Computed properties of K3Li3Bi2 (P-6m2)

This crystal was modelled from K3Na3Bi2 (P-6m2; itself made from Na3Bi by substitution) by replacing Na by Li.

Method
We optimised the atoms and lattice with plane-wave r2SCAN, keeping the symmetry. For comparison we relaxed it with PBEsol and the machine-learned potential PET-OMat-S.

Computing times, on virtual CPUs of a shared Intel Xeon (Granite Rapids) server
Method | k-points | One run
r2SCAN | 5×5×3 | 58 s on 1 CPU
PBEsol | 5×5×3 | 34 s on 1 CPU
r2SCAN+D3(BJ) | 5×5×3 | 36 s on 1 CPU
HSE06+D4 | 3×3×2 | 3.6 min on 1 CPU
PET-OMat-S | n/a | under 1 s on 1 CPU
One run is the wall time to compute the 8-atom cell from scratch, at fixed geometry with those k-points, plus any analysis of its bands, orbitals and charges, which differs between methods.

A machine-learned potential finds that this structure, once disturbed, distorts and gains at least 134 meV per atom. Spin-orbit coupling is left out of the properties listed below, though the crystal holds Bi.

Properties
Band gap (eV): r2SCAN gives 0.59, PBEsol gives 0.25
Formation energy (eV/atom): r2SCAN gives −0.400, PBEsol gives −0.301, PET-OMat-S gives −0.274
Volume per atom (Å³): r2SCAN gives 34.33, PBEsol gives 33.34, PET-OMat-S gives 35.09
Harmonic-mean electron mass (m_e): r2SCAN gives 0.094
Harmonic-mean hole mass (m_e): r2SCAN gives 0.32

In r2SCAN the gap is direct; the valence edge is mainly Bi p; the conduction edge is mainly Li s, K s and Bi s.

Stability
At 0 K, PET-OMat-S finds it unstable against strain.

Structure
The crystal is hexagonal (P-6m2). Its primitive cell in extended XYZ format, in Å:
8
Lattice="5.6142 0 0 -2.8071 4.862 0 0 0 10.0612" pbc="T T T"
Li 0 3.241 6.596
Li 0 0 0
Li 0 3.241 3.465
K 2.807 1.621 1.651
K 0 0 5.031
K 2.807 1.621 8.411
Bi 2.807 1.621 5.031
Bi 0 3.241 0